In4GaP3As2 (Cm)

The starting structure is that of InP (F-43m), with 2/5 of the P replaced by As and 1/5 of the In replaced by Ga in one ordered arrangement.

Method
We optimised the atoms and lattice with plane-wave PBEsol in our DFT code, keeping the symmetry. We then ran G0W0@r2SCAN (VASP) on the result. For comparison we relaxed it with the machine-learned potential PET-MAD-S 1.6.

Computing times, on virtual CPUs of a shared Intel Xeon server
Method | k-points | One run
PBEsol (our DFT code) | 7×5×7 | 2.3 min on 6 CPUs
r2SCAN (VASP) | 7×5×7 | not given
TASK (VASP) | 7×5×7 | not given
HSE06 (VASP) | 4×3×4 | not given
B1WC (VASP) | 4×3×4 | not given
G0W0@r2SCAN (VASP) | 3×3×3 | not given
evGW0@r2SCAN (VASP) | 3×3×3 | not given
PET-MAD-S 1.6 | n/a | under 1 s on 1 CPU
One run is the wall time to compute the 10-atom cell from scratch, at fixed geometry with those k-points, plus any analysis of its bands, orbitals and charges, which differs between methods.

The G0W0@r2SCAN gap is rough, as its basis and k-mesh aren't fully converged. The formation energy's elemental references include orthorhombic P.

Structure
data_In4GaP3As2
_symmetry_space_group_name_H-M 'Cm'
_symmetry_Int_Tables_number 8
_cell_length_a 21.558
_cell_length_b 4.152
_cell_length_c 5.881
_cell_angle_alpha 90
_cell_angle_beta 105.76
_cell_angle_gamma 90
loop_
_atom_site_label
_atom_site_fract_x
_atom_site_fract_y
_atom_site_fract_z
P1 0.2973 0 0.054
P2 0.6997 0 0.4577
P3 0.0967 0 0.8546
Ga1 0.0035 0 0.9917
As1 0.5015 0 0.2217
As2 0.9049 0 0.6629
In1 0.4003 0 0.3898
In2 0.7997 0 0.8071
In3 0.1973 0 0.2057
In4 0.5991 0 0.6047

Properties
Property | Method and value
Band gap (eV) | PBEsol gives 0.25, G0W0@r2SCAN gives 1.16
Formation energy (eV/atom) | PBEsol gives −0.226, PET-MAD-S 1.6 gives −0.387
Volume per atom (Å³) | PBEsol gives 25.33, PET-MAD-S 1.6 gives 25.63
Bulk modulus (GPa) | PET-MAD-S 1.6 gives 62

The PBEsol gap is so narrow that the bands may be crossed or inverted. The self-consistent evGW0@r2SCAN in the program VASP gives a band gap of 1.21 eV.

Stability
At 0 K, PET-MAD-S 1.6 finds no imaginary vibration in a supercell of 80 atoms.